Relaxed structures: TiMoS3Se

One point defect at a time was put into TiMoS3Se: Se-on-S antisite (site 1 of 6); Mo-on-Se antisite (next to 3 Mo). The perfect cell has 36 atoms. Its lattice was held, and the atoms relaxed.

TiMoS3Se (P3m1), relaxed in rev-vdW-DF2 (VASP):
{"group": "P3m1", "cell": {"a": 3.274, "c": 24.591}, "sites": [["Mo", "1b", "1/3", "2/3", 0.3782], ["Mo", "1b", "1/3", "2/3", 0.8775], ["S", "1a", 0, 0, 0.4397], ["S", "1a", 0, 0, 0.8152], ["S", "1a", 0, 0, 0.9399], ["S", "1b", "1/3", "2/3", 0.0617], ["S", "1b", "1/3", "2/3", 0.1853], ["S", "1b", "1/3", "2/3", 0.5604], ["Se", "1a", 0, 0, 0.3089], ["Se", "1b", "1/3", "2/3", 0.69], ["Ti", "1a", 0, 0, 0.1234], ["Ti", "1a", 0, 0, 0.6198]]}

A neutral Se-on-S antisite (site 1 of 6) in TiMoS3Se (P3m1), 36-atom cell, relaxed in rev-vdW-DF2 (VASP):
{"group": "P31m", "cell": {"a": 5.67, "c": 24.591}, "sites": [["Mo", "1a", 0, 0, 0.3794], ["Mo", "1a", 0, 0, 0.8769], ["Mo", "2b", "1/3", "2/3", 0.3796], ["Mo", "2b", "1/3", "2/3", 0.8769], ["S", "1a", 0, 0, 0.0617], ["S", "1a", 0, 0, 0.561], ["S", "2b", "1/3", "2/3", 0.0593], ["S", "2b", "1/3", "2/3", 0.1833], ["S", "2b", "1/3", "2/3", 0.561], ["S", "3c", 0, 0.333, 0.441], ["S", "3c", 0, 0.3332, 0.9392], ["S", "3c", 0, 0.3334, 0.8146], ["Se", "1a", 0, 0, 0.1901], ["Se", "1a", 0, 0, 0.6904], ["Se", "2b", "1/3", "2/3", 0.6904], ["Se", "3c", 0, 0.3342, 0.3103], ["Ti", "3c", 0, 0.3333, 0.6203], ["Ti", "3c", 0, 0.3373, 0.1209]]}

A neutral Mo-on-Se antisite (next to 3 Mo) in TiMoS3Se (P3m1), 36-atom cell, relaxed in rev-vdW-DF2 (VASP):
{"group": "P31m", "cell": {"a": 5.67, "c": 24.591}, "sites": [["Mo", "1a", 0, 0, 0.2617], ["Mo", "3c", 0, 0.6667, 0.884], ["Mo", "3c", 0, 0.6732, 0.367], ["S", "1a", 0, 0, 0.4278], ["S", "1a", 0, 0, 0.8214], ["S", "1a", 0, 0, 0.9464], ["S", "2b", "1/3", "2/3", 0.4289], ["S", "2b", "1/3", "2/3", 0.8214], ["S", "2b", "1/3", "2/3", 0.9464], ["S", "3c", 0, 0.6644, 0.0736], ["S", "3c", 0, 0.6668, 0.557], ["S", "3c", 0, 0.6803, 0.1978], ["Se", "2b", "1/3", "2/3", 0.2997], ["Se", "3c", 0, 0.6665, 0.6869], ["Ti", "1a", 0, 0, 0.1339], ["Ti", "1a", 0, 0, 0.6166], ["Ti", "2b", "1/3", "2/3", 0.1336], ["Ti", "2b", "1/3", "2/3", 0.6164]]}
